Relaxed structures: Pt2AuZn3

In Pt2AuZn3, every Pt atom was replaced by Cu, Pd or Ir. Each began in the structure of Pt2AuZn3, and the atoms and the lattice relaxed within its symmetry.

Pt2AuZn3 (P4/mmm), relaxed in LDA (VASP):
{"group": "P4/mmm", "cell": {"a": 2.821, "c": 10.664}, "sites": [["Au", "1a", 0, 0, 0], ["Pt", "2g", 0, 0, 0.3376], ["Zn", "1d", 0.5, 0.5, 0.5], ["Zn", "2h", 0.5, 0.5, 0.1784]]}

Pt2AuZn3 (P4/mmm), relaxed in MS0 (VASP):
{"group": "P4/mmm", "cell": {"a": 2.8, "c": 10.895}, "sites": [["Au", "1a", 0, 0, 0], ["Pt", "2g", 0, 0, 0.3384], ["Zn", "1d", 0.5, 0.5, 0.5], ["Zn", "2h", 0.5, 0.5, 0.1809]]}

Pt2AuZn3 (P4/mmm), relaxed in rSCAN (GPAW):
{"group": "P4/mmm", "cell": {"a": 2.872, "c": 10.7}, "sites": [["Au", "1a", 0, 0, 0], ["Pt", "2g", 0, 0, 0.3382], ["Zn", "1d", 0.5, 0.5, 0.5], ["Zn", "2h", 0.5, 0.5, 0.1804]]}

Pt2AuZn3 (P4/mmm), relaxed in HSE06 (our DFT code):
{"group": "P4/mmm", "cell": {"a": 2.879, "c": 10.755}, "sites": [["Au", "1a", 0, 0, 0], ["Pt", "2g", 0, 0, 0.3385], ["Zn", "1d", 0.5, 0.5, 0.5], ["Zn", "2h", 0.5, 0.5, 0.1814]]}

Pt2AuZn3 (P4/mmm), relaxed in optB88-vdW (SIESTA):
{"group": "P4/mmm", "cell": {"a": 2.894, "c": 10.716}, "sites": [["Au", "1a", 0, 0, 0], ["Pt", "2g", 0, 0, 0.336], ["Zn", "1d", 0.5, 0.5, 0.5], ["Zn", "2h", 0.5, 0.5, 0.1772]]}

Cu2AuZn3 (P4/mmm), relaxed in LDA (VASP):
{"group": "P4/mmm", "cell": {"a": 2.908, "c": 9.189}, "sites": [["Au", "1a", 0, 0, 0], ["Cu", "2g", 0, 0, 0.3469], ["Zn", "1d", 0.5, 0.5, 0.5], ["Zn", "2h", 0.5, 0.5, 0.1913]]}

Cu2AuZn3 (P4/mmm), relaxed in rSCAN (GPAW):
{"group": "P4/mmm", "cell": {"a": 2.959, "c": 9.298}, "sites": [["Au", "1a", 0, 0, 0], ["Cu", "2g", 0, 0, 0.3472], ["Zn", "1d", 0.5, 0.5, 0.5], ["Zn", "2h", 0.5, 0.5, 0.1913]]}

Cu2AuZn3 (P4/mmm), relaxed in HSE06 (our DFT code):
{"group": "P4/mmm", "cell": {"a": 2.984, "c": 9.432}, "sites": [["Au", "1a", 0, 0, 0], ["Cu", "2g", 0, 0, 0.3454], ["Zn", "1d", 0.5, 0.5, 0.5], ["Zn", "2h", 0.5, 0.5, 0.1862]]}

Cu2AuZn3 (P4/mmm), relaxed in optB88-vdW (SIESTA):
{"group": "P4/mmm", "cell": {"a": 2.973, "c": 9.239}, "sites": [["Au", "1a", 0, 0, 0], ["Cu", "2g", 0, 0, 0.3464], ["Zn", "1d", 0.5, 0.5, 0.5], ["Zn", "2h", 0.5, 0.5, 0.1918]]}

Pd2AuZn3 (P4/mmm), relaxed in LDA (VASP):
{"group": "P4/mmm", "cell": {"a": 2.88, "c": 10.06}, "sites": [["Au", "1a", 0, 0, 0], ["Pd", "2g", 0, 0, 0.3395], ["Zn", "1d", 0.5, 0.5, 0.5], ["Zn", "2h", 0.5, 0.5, 0.1783]]}

Pd2AuZn3 (P4/mmm), relaxed in rSCAN (GPAW) (doubtful: it relaxed to a cell whose proportions differ from the given one's by over 8%):
{"group": "P4/mmm", "cell": {"a": 3.021, "c": 9.563}, "sites": [["Au", "1a", 0, 0, 0], ["Pd", "2g", 0, 0, 0.3392], ["Zn", "1d", 0.5, 0.5, 0.5], ["Zn", "2h", 0.5, 0.5, 0.1787]]}

Pd2AuZn3 (P4/mmm), relaxed in HSE06 (our DFT code):
{"group": "P4/mmm", "cell": {"a": 2.94, "c": 10.258}, "sites": [["Au", "1a", 0, 0, 0], ["Pd", "2g", 0, 0, 0.34], ["Zn", "1d", 0.5, 0.5, 0.5], ["Zn", "2h", 0.5, 0.5, 0.18]]}

Pd2AuZn3 (P4/mmm), relaxed in optB88-vdW (SIESTA):
{"group": "P4/mmm", "cell": {"a": 2.919, "c": 10.422}, "sites": [["Au", "1a", 0, 0, 0], ["Pd", "2g", 0, 0, 0.3383], ["Zn", "1d", 0.5, 0.5, 0.5], ["Zn", "2h", 0.5, 0.5, 0.1776]]}

Ir2AuZn3 (P4/mmm), relaxed in LDA (VASP):
{"group": "P4/mmm", "cell": {"a": 3.062, "c": 8.77}, "sites": [["Au", "1a", 0, 0, 0], ["Ir", "2g", 0, 0, 0.3349], ["Zn", "1d", 0.5, 0.5, 0.5], ["Zn", "2h", 0.5, 0.5, 0.1797]]}

Ir2AuZn3 (P4/mmm), relaxed in MS0 (VASP):
{"group": "P4/mmm", "cell": {"a": 3.07, "c": 8.76}, "sites": [["Au", "1a", 0, 0, 0], ["Ir", "2g", 0, 0, 0.3351], ["Zn", "1d", 0.5, 0.5, 0.5], ["Zn", "2h", 0.5, 0.5, 0.1799]]}

Ir2AuZn3 (P4/mmm), relaxed in rSCAN (GPAW):
{"group": "P4/mmm", "cell": {"a": 3.092, "c": 8.892}, "sites": [["Au", "1a", 0, 0, 0], ["Ir", "2g", 0, 0, 0.3359], ["Zn", "1d", 0.5, 0.5, 0.5], ["Zn", "2h", 0.5, 0.5, 0.1829]]}

Ir2AuZn3 (P4/mmm), relaxed in optB88-vdW (SIESTA):
{"group": "P4/mmm", "cell": {"a": 3.102, "c": 8.936}, "sites": [["Au", "1a", 0, 0, 0], ["Ir", "2g", 0, 0, 0.3351], ["Zn", "1d", 0.5, 0.5, 0.5], ["Zn", "2h", 0.5, 0.5, 0.1811]]}

Cu2AuZn3 (P4/mmm), held on the lattice of Pt2AuZn3, relaxed in PBEsol (our DFT code):
{"group": "P4/mmm", "cell": {"a": 2.839, "c": 10.747}, "sites": [["Au", "1a", 0, 0, 0], ["Cu", "2g", 0, 0, 0.3445], ["Zn", "1d", 0.5, 0.5, 0.5], ["Zn", "2h", 0.5, 0.5, 0.1883]]}

Cu2AuZn3 (P4/mmm), held on the lattice of Pt2AuZn3, relaxed in LDA (VASP):
{"group": "P4/mmm", "cell": {"a": 2.821, "c": 10.664}, "sites": [["Au", "1a", 0, 0, 0], ["Cu", "2g", 0, 0, 0.3449], ["Zn", "1d", 0.5, 0.5, 0.5], ["Zn", "2h", 0.5, 0.5, 0.1893]]}

Cu2AuZn3 (P4/mmm), held on the lattice of Pt2AuZn3, relaxed in rSCAN (GPAW):
{"group": "P4/mmm", "cell": {"a": 2.872, "c": 10.7}, "sites": [["Au", "1a", 0, 0, 0], ["Cu", "2g", 0, 0, 0.3457], ["Zn", "1d", 0.5, 0.5, 0.5], ["Zn", "2h", 0.5, 0.5, 0.1901]]}

Cu2AuZn3 (P4/mmm), held on the lattice of Pt2AuZn3, relaxed in HSE06 (our DFT code):
{"group": "P4/mmm", "cell": {"a": 2.879, "c": 10.757}, "sites": [["Au", "1a", 0, 0, 0], ["Cu", "2g", 0, 0, 0.3431], ["Zn", "1d", 0.5, 0.5, 0.5], ["Zn", "2h", 0.5, 0.5, 0.1851]]}

Cu2AuZn3 (P4/mmm), held on the lattice of Pt2AuZn3, relaxed in optB88-vdW (SIESTA):
{"group": "P4/mmm", "cell": {"a": 2.894, "c": 10.718}, "sites": [["Au", "1a", 0, 0, 0], ["Cu", "2g", 0, 0, 0.3463], ["Zn", "1d", 0.5, 0.5, 0.5], ["Zn", "2h", 0.5, 0.5, 0.1904]]}
